Relaxed structures: MgCdSTe

Films of MgCdSTe with (11-20) faces were cut to different thicknesses. Each has the bulk's composition, and bare surfaces. The in-plane lattice was held at the bulk's, and all atoms relaxed.

MgCdSTe (R3m), relaxed in HSE06:
{"group": "R3m", "cell": {"a": 4.336, "c": 42.765}, "sites": [["Cd", "3a", 0, 0, 0.2529], ["Cd", "3a", 0, 0, 0.9962], ["Mg", "3a", 0, 0, 0.4943], ["Mg", "3a", 0, 0, 0.7557], ["S", "3a", 0, 0, 0.4371], ["S", "3a", 0, 0, 0.9368], ["Te", "3a", 0, 0, 0.1866], ["Te", "3a", 0, 0, 0.6905]]}

MgCdSTe (R3m), relaxed in r2SCAN+D3(BJ)-ATM:
{"group": "R3m", "cell": {"a": 4.315, "c": 42.547}, "sites": [["Cd", "3a", 0, 0, 0.004], ["Cd", "3a", 0, 0, 0.747], ["Mg", "3a", 0, 0, 0.2442], ["Mg", "3a", 0, 0, 0.5056], ["S", "3a", 0, 0, 0.0633], ["S", "3a", 0, 0, 0.5629], ["Te", "3a", 0, 0, 0.3095], ["Te", "3a", 0, 0, 0.8133]]}

The (11-20) surface of MgCdSTe (R3m), 4.3 Å film, relaxed in HSE06:
16
Lattice="14.4734 0.0018 0 -1.3001 7.3975 0 0 0 15.153" pbc="T T F"
Te 0.806 1.65 6.035
Te 7.309 5.271 6.091
S 11.314 3.466 6.514
S 3.412 7.15 6.718
Cd 9.834 5.334 7.216
Mg 3.264 1.56 7.258
Cd 13.674 3.558 7.262
Mg 5.723 7.157 7.27
Cd 10.484 1.635 7.937
Mg 6.374 3.458 7.883
Mg 2.614 5.259 7.895
Cd 13.024 7.257 7.891
S 4.062 3.451 8.435
S 10.664 7.165 8.639
Te 7.96 1.572 9.062
Te 0.156 5.348 9.118

The (11-20) surface of MgCdSTe (R3m), 4.3 Å film, relaxed in PBEsol:
16
Lattice="14.3622 0.0002 0 -1.291 7.3453 0 0 0 15.153" pbc="T T F"
Te 0.79 1.701 6.039
Te 7.275 5.202 6.072
S 11.226 3.445 6.507
S 3.388 7.088 6.668
Cd 9.76 5.297 7.233
Mg 3.225 1.52 7.31
Cd 13.553 3.569 7.302
Mg 5.69 7.068 7.283
Mg 2.579 5.193 7.843
Cd 10.405 1.624 7.92
Mg 6.336 3.396 7.87
Cd 12.908 7.242 7.851
S 4.033 3.416 8.485
S 10.581 7.117 8.646
Te 7.921 1.529 9.081
Te 0.144 5.374 9.114

The (11-20) surface of MgCdSTe (R3m), 4.3 Å film, relaxed in r2SCAN:
16
Lattice="14.4625 0.0002 0 -1.3 7.3966 0 0 0 15.153" pbc="T T F"
Te 0.798 1.644 6.024
Te 7.312 5.28 6.091
S 11.307 3.476 6.499
S 3.408 7.144 6.725
Cd 9.83 5.339 7.232
Mg 3.252 1.55 7.262
Cd 13.661 3.544 7.275
Mg 5.721 7.158 7.278
Cd 10.48 1.641 7.921
Mg 6.371 3.459 7.875
Mg 2.602 5.248 7.891
Cd 13.011 7.242 7.878
S 4.058 3.446 8.428
S 10.657 7.174 8.654
Te 7.962 1.582 9.062
Te 0.148 5.342 9.129

The (11-20) surface of MgCdSTe (R3m), 4.3 Å film, relaxed in r2SCAN+D3(BJ)-ATM:
16
Lattice="14.3997 0.0012 0 -1.2938 7.3613 0 0 0 15.153" pbc="T T F"
Te 0.796 1.642 6.012
Te 7.28 5.248 6.082
S 11.259 3.462 6.485
S 3.391 7.102 6.704
Cd 9.788 5.32 7.234
Mg 3.237 1.538 7.265
Cd 13.605 3.537 7.278
Mg 5.697 7.123 7.272
Cd 10.435 1.639 7.919
Mg 6.344 3.442 7.881
Mg 2.59 5.218 7.888
Cd 12.959 7.217 7.875
S 4.038 3.421 8.449
S 10.613 7.143 8.668
Te 7.927 1.567 9.071
Te 0.149 5.323 9.141

The (11-20) surface of MgCdSTe (R3m), 6.5 Å film, relaxed in HSE06:
24
Lattice="14.4734 0.0018 0 -1.3001 7.3975 0 0 0 17.306" pbc="T T F"
Te 0.76 1.334 6.122
Te 7.184 5.041 6.195
S 11.195 3.318 6.493
S 3.34 7.074 6.654
Cd 13.638 3.469 6.763
Mg 5.692 7.224 6.782
Mg 3.352 1.665 6.966
Cd 9.832 5.344 6.96
Cd 0.006 0.249 8.653
Te 7.961 1.558 8.653
Cd 10.763 2.023 8.653
S 3.981 3.361 8.653
Mg 6.433 3.881 8.653
Te 0.167 5.234 8.653
Mg 2.915 5.71 8.653
S 10.623 7.081 8.653
Mg 3.352 1.665 10.34
Cd 9.832 5.344 10.346
Cd 13.638 3.469 10.543
Mg 5.692 7.224 10.524
S 3.34 7.074 10.652
S 11.195 3.318 10.813
Te 7.184 5.041 11.111
Te 0.76 1.334 11.184

The (11-20) surface of MgCdSTe (R3m), 6.5 Å film, relaxed in PBEsol:
24
Lattice="14.3622 0.0002 0 -1.291 7.3453 0 0 0 17.306" pbc="T T F"
Te 0.721 1.316 6.127
Te 7.152 4.987 6.187
S 11.1 3.285 6.493
S 3.306 7.007 6.632
Cd 13.521 3.433 6.826
Mg 5.662 7.169 6.794
Mg 3.311 1.649 6.978
Cd 9.759 5.295 7.018
Cd 0.004 0.284 8.653
Te 7.925 1.558 8.653
Cd 10.698 2.027 8.653
S 3.951 3.345 8.653
Mg 6.398 3.873 8.653
Te 0.157 5.228 8.653
Mg 2.905 5.678 8.653
S 10.549 7.053 8.653
Mg 3.311 1.649 10.328
Cd 9.759 5.295 10.288
Cd 13.521 3.433 10.48
Mg 5.662 7.169 10.512
S 3.306 7.007 10.674
S 11.1 3.285 10.813
Te 7.152 4.987 11.119
Te 0.721 1.316 11.179

The (11-20) surface of MgCdSTe (R3m), 6.5 Å film, relaxed in r2SCAN:
24
Lattice="14.4625 0.0002 0 -1.3 7.3966 0 0 0 17.306" pbc="T T F"
Te 0.753 1.335 6.111
Te 7.179 5.034 6.193
S 11.181 3.313 6.485
S 3.339 7.072 6.654
Cd 13.621 3.459 6.786
Mg 5.693 7.225 6.777
Mg 3.347 1.664 6.962
Cd 9.82 5.335 6.984
Cd 0.011 0.274 8.653
Te 7.964 1.554 8.653
Cd 10.765 2.03 8.653
S 3.975 3.358 8.653
Mg 6.43 3.873 8.653
Te 0.163 5.246 8.653
Mg 2.914 5.706 8.653
S 10.623 7.09 8.653
Mg 3.347 1.664 10.345
Cd 9.82 5.335 10.322
Cd 13.621 3.459 10.52
Mg 5.693 7.225 10.529
S 3.339 7.072 10.652
S 11.181 3.313 10.821
Te 7.179 5.034 11.113
Te 0.753 1.335 11.195

The (11-20) surface of MgCdSTe (R3m), 6.5 Å film, relaxed in r2SCAN+D3(BJ)-ATM:
24
Lattice="14.3997 0.0012 0 -1.2938 7.3613 0 0 0 17.306" pbc="T T F"
Te 0.748 1.32 6.106
Te 7.145 5.001 6.191
S 11.128 3.294 6.48
S 3.321 7.034 6.651
Cd 13.564 3.446 6.786
Mg 5.67 7.192 6.776
Mg 3.333 1.661 6.961
Cd 9.778 5.316 6.986
Cd 0.017 0.282 8.653
Te 7.932 1.546 8.653
Cd 10.722 2.028 8.653
S 3.956 3.344 8.653
Mg 6.404 3.859 8.653
Te 0.164 5.221 8.653
Mg 2.905 5.681 8.653
S 10.581 7.061 8.653
Mg 3.333 1.661 10.345
Cd 9.778 5.316 10.32
Cd 13.564 3.446 10.52
Mg 5.67 7.192 10.53
S 3.321 7.034 10.655
S 11.128 3.294 10.826
Te 7.145 5.001 11.115
Te 0.748 1.32 11.2

The (11-20) surface of MgCdSTe (R3m), 8.6 Å film, relaxed in HSE06:
32
Lattice="14.4734 0.0018 0 -1.3001 7.3975 0 0 0 19.459" pbc="T T F"
Te 0.776 1.386 5.941
Te 7.189 5.05 6.053
S 11.208 3.325 6.554
S 3.341 7.074 6.77
Cd 13.659 3.42 6.886
Mg 5.703 7.159 6.906
Mg 3.25 1.593 7.135
Cd 9.753 5.286 7.073
Cd 14.4 0.117 8.295
Mg 6.401 3.788 8.401
Cd 10.736 1.964 8.605
S 3.981 3.337 8.688
Mg 2.907 5.652 8.665
S 10.603 7.045 8.668
Te 7.925 1.507 8.778
Te 0.142 5.19 8.78
Te 0.792 1.492 10.679
Te 7.275 5.206 10.681
Mg 3.557 1.953 10.794
S 11.253 3.346 10.792
S 3.331 7.036 10.771
Cd 10.086 5.663 10.854
Mg 7.051 0.09 11.058
Cd 13.75 3.816 11.164
Mg 2.6 5.291 12.324
Cd 10.403 1.588 12.386
Mg 6.353 3.461 12.553
Cd 13.009 7.119 12.573
S 3.991 3.375 12.689
S 10.558 7.024 12.905
Te 7.839 1.351 13.406
Te 0.126 5.085 13.518

The (11-20) surface of MgCdSTe (R3m), 8.6 Å film, relaxed in PBEsol:
32
Lattice="14.3622 0.0002 0 -1.291 7.3453 0 0 0 19.459" pbc="T T F"
Te 0.733 1.382 5.942
Te 7.164 5.009 6.04
S 11.114 3.293 6.576
S 3.313 7.011 6.752
Mg 5.679 7.101 6.945
Cd 13.542 3.378 6.977
Cd 9.674 5.232 7.143
Mg 3.19 1.557 7.175
Cd 14.282 0.135 8.287
Mg 6.361 3.762 8.379
Cd 10.668 1.957 8.627
S 3.949 3.315 8.698
Mg 2.894 5.615 8.665
S 10.527 7.006 8.683
Te 7.886 1.503 8.814
Te 0.128 5.179 8.815
Te 0.774 1.507 10.644
Te 7.241 5.176 10.645
Mg 3.54 1.943 10.794
S 11.172 3.334 10.776
Cd 10.023 5.63 10.832
S 3.303 6.987 10.761
Mg 7.006 0.09 11.08
Cd 13.637 3.808 11.172
Cd 10.319 1.56 12.316
Mg 2.545 5.229 12.285
Mg 6.324 3.428 12.514
Cd 12.897 7.051 12.482
S 3.959 3.338 12.707
S 10.469 6.965 12.883
Te 7.81 1.336 13.419
Te 0.087 5.055 13.517

The (11-20) surface of MgCdSTe (R3m), 8.6 Å film, relaxed in r2SCAN:
32
Lattice="14.4625 0.0002 0 -1.3 7.3966 0 0 0 19.459" pbc="T T F"
Te 0.77 1.391 5.925
Te 7.184 5.041 6.051
S 11.193 3.32 6.551
S 3.339 7.073 6.773
Cd 13.642 3.403 6.916
Mg 5.703 7.158 6.897
Mg 3.244 1.592 7.129
Cd 9.737 5.274 7.101
Cd 14.391 0.129 8.283
Mg 6.4 3.785 8.405
Cd 10.736 1.969 8.613
S 3.977 3.336 8.686
Mg 2.904 5.649 8.667
S 10.599 7.05 8.67
Te 7.926 1.503 8.774
Te 0.136 5.198 8.787
Te 0.786 1.5 10.673
Te 7.276 5.201 10.685
Mg 3.554 1.951 10.792
S 11.249 3.352 10.789
Cd 10.086 5.667 10.846
S 3.327 7.034 10.773
Mg 7.05 0.087 11.054
Cd 13.741 3.828 11.176
Mg 2.594 5.291 12.33
Cd 10.387 1.576 12.358
Cd 12.992 7.101 12.543
Mg 6.353 3.46 12.562
S 3.989 3.375 12.686
S 10.543 7.018 12.908
Te 7.834 1.343 13.408
Te 0.12 5.09 13.534

The (11-20) surface of MgCdSTe (R3m), 8.6 Å film, relaxed in r2SCAN+D3(BJ)-ATM:
32
Lattice="14.3997 0.0012 0 -1.2938 7.3613 0 0 0 19.459" pbc="T T F"
Te 0.766 1.382 5.919
Te 7.15 5.012 6.05
S 11.143 3.301 6.549
S 3.323 7.035 6.773
Cd 13.585 3.39 6.928
Mg 5.682 7.127 6.904
Mg 3.226 1.585 7.136
Cd 9.693 5.25 7.111
Cd 14.33 0.133 8.278
Mg 6.371 3.768 8.404
Cd 10.692 1.963 8.615
S 3.959 3.32 8.692
Mg 2.895 5.622 8.671
S 10.556 7.019 8.677
Te 7.893 1.496 8.784
Te 0.138 5.176 8.798
Te 0.785 1.496 10.662
Te 7.246 5.177 10.675
Mg 3.542 1.942 10.788
S 11.203 3.338 10.782
Cd 10.045 5.644 10.845
S 3.312 7.001 10.767
Mg 7.018 0.087 11.055
Cd 13.683 3.814 11.181
Cd 10.339 1.57 12.348
Mg 2.579 5.266 12.323
Cd 12.939 7.071 12.531
Mg 6.328 3.447 12.555
S 3.969 3.355 12.686
S 10.497 6.982 12.91
Te 7.797 1.331 13.409
Te 0.119 5.063 13.54

The (11-20) surface of MgCdSTe (R3m), 10.8 Å film, relaxed in HSE06:
40
Lattice="14.4734 0.0018 0 -1.3001 7.3975 0 0 0 21.612" pbc="T T F"
Te 0.778 1.316 5.979
Te 7.174 5.004 6.081
S 11.15 3.286 6.55
Cd 13.604 3.363 6.734
S 3.304 7.052 6.81
Mg 5.662 7.131 6.798
Cd 9.747 5.28 7.076
Mg 3.242 1.588 7.181
Cd 14.412 0.119 8.393
Mg 6.407 3.794 8.473
Te 0.154 5.166 8.549
Te 7.927 1.497 8.605
Cd 10.719 1.965 8.658
Mg 2.896 5.648 8.74
S 10.596 7.041 8.685
S 3.982 3.334 8.752
Mg 7.057 0.072 10.806
Te 0.803 1.409 10.806
Mg 3.583 1.961 10.806
S 11.234 3.333 10.806
Cd 13.743 3.774 10.806
Te 7.24 5.132 10.806
Cd 10.076 5.664 10.806
S 3.335 7.027 10.806
S 3.982 3.334 12.86
Mg 2.896 5.648 12.872
S 10.596 7.041 12.927
Te 7.927 1.497 13.007
Cd 10.719 1.965 12.954
Mg 6.407 3.794 13.139
Te 0.154 5.166 13.063
Cd 14.412 0.119 13.219
Mg 3.242 1.588 14.431
Cd 9.747 5.28 14.536
S 3.304 7.052 14.802
Mg 5.662 7.131 14.814
Cd 13.604 3.363 14.878
S 11.15 3.286 15.062
Te 7.174 5.004 15.531
Te 0.778 1.316 15.633

The (11-20) surface of MgCdSTe (R3m), 10.8 Å film, relaxed in PBEsol:
40
Lattice="14.3622 0.0002 0 -1.291 7.3453 0 0 0 21.612" pbc="T T F"
Te 0.729 1.293 5.999
Te 7.155 4.957 6.079
S 11.045 3.254 6.578
Cd 13.478 3.316 6.82
S 3.267 6.984 6.795
Mg 5.63 7.07 6.82
Mg 3.183 1.556 7.221
Cd 9.672 5.236 7.159
Cd 14.294 0.137 8.416
Mg 6.372 3.775 8.468
Te 7.89 1.488 8.619
Te 0.141 5.148 8.568
Cd 10.651 1.96 8.687
Mg 2.88 5.61 8.747
S 10.517 7.006 8.72
S 3.953 3.316 8.756
Mg 7.013 0.069 10.806
Te 0.792 1.409 10.806
Mg 3.57 1.958 10.806
S 11.156 3.317 10.806
Cd 13.642 3.759 10.806
Te 7.207 5.085 10.806
Cd 10.007 5.623 10.806
S 3.303 6.982 10.806
Cd 10.651 1.96 12.925
S 3.953 3.316 12.856
Mg 2.88 5.61 12.865
S 10.517 7.006 12.892
Te 7.89 1.488 12.993
Te 0.141 5.148 13.044
Mg 6.372 3.775 13.144
Cd 14.294 0.137 13.196
Mg 3.183 1.556 14.391
Cd 9.672 5.236 14.453
Cd 13.478 3.316 14.792
S 3.267 6.984 14.817
Mg 5.63 7.07 14.792
S 11.045 3.254 15.034
Te 7.155 4.957 15.533
Te 0.729 1.293 15.613

The (11-20) surface of MgCdSTe (R3m), 10.8 Å film, relaxed in r2SCAN:
40
Lattice="14.4625 0.0002 0 -1.3 7.3966 0 0 0 21.612" pbc="T T F"
Te 0.773 1.316 5.966
Te 7.169 4.997 6.077
S 11.133 3.28 6.547
Cd 13.584 3.344 6.76
S 3.303 7.051 6.811
Mg 5.661 7.131 6.792
Cd 9.73 5.269 7.104
Mg 3.237 1.587 7.178
Cd 14.401 0.131 8.387
Mg 6.406 3.79 8.473
Te 0.15 5.172 8.548
Te 7.927 1.493 8.603
Cd 10.717 1.968 8.664
Mg 2.894 5.644 8.742
S 10.59 7.046 8.69
S 3.979 3.332 8.752
Mg 7.058 0.07 10.806
Te 0.798 1.411 10.806
Mg 3.581 1.957 10.806
S 11.225 3.337 10.806
Cd 13.732 3.78 10.806
Te 7.24 5.128 10.806
Cd 10.073 5.667 10.806
S 3.335 7.024 10.806
Cd 10.717 1.968 12.948
S 3.979 3.332 12.86
Mg 2.894 5.644 12.87
S 10.59 7.046 12.922
Te 7.927 1.493 13.009
Mg 6.406 3.79 13.139
Te 0.15 5.172 13.064
Cd 14.401 0.131 13.225
Mg 3.237 1.587 14.434
Cd 9.73 5.269 14.508
S 3.303 7.051 14.801
Mg 5.661 7.131 14.82
Cd 13.584 3.344 14.852
S 11.133 3.28 15.065
Te 7.169 4.997 15.535
Te 0.773 1.316 15.646

The (11-20) surface of MgCdSTe (R3m), 10.8 Å film, relaxed in r2SCAN+D3(BJ)-ATM:
40
Lattice="14.3997 0.0012 0 -1.2938 7.3613 0 0 0 21.612" pbc="T T F"
Te 0.768 1.302 5.968
Te 7.135 4.966 6.082
S 11.079 3.261 6.55
Cd 13.525 3.33 6.77
S 3.285 7.014 6.815
Mg 5.639 7.1 6.798
Cd 9.687 5.248 7.117
Mg 3.219 1.582 7.187
Cd 14.342 0.136 8.393
Mg 6.378 3.775 8.48
Te 7.894 1.486 8.614
Te 0.153 5.147 8.557
Cd 10.673 1.962 8.672
Mg 2.885 5.618 8.749
S 10.547 7.017 8.699
S 3.962 3.318 8.761
Mg 7.026 0.069 10.806
Te 0.799 1.404 10.806
Mg 3.569 1.948 10.806
S 11.176 3.324 10.806
Cd 13.673 3.763 10.806
Te 7.211 5.103 10.806
Cd 10.03 5.643 10.806
S 3.319 6.991 10.806
Cd 10.673 1.962 12.94
S 3.962 3.318 12.851
Mg 2.885 5.618 12.863
S 10.547 7.017 12.913
Te 7.894 1.486 12.998
Mg 6.378 3.775 13.132
Te 0.153 5.147 13.055
Cd 14.342 0.136 13.219
Mg 3.219 1.582 14.425
Cd 9.687 5.248 14.495
Cd 13.525 3.33 14.842
S 3.285 7.014 14.797
Mg 5.639 7.1 14.814
S 11.079 3.261 15.062
Te 7.135 4.966 15.531
Te 0.768 1.302 15.644
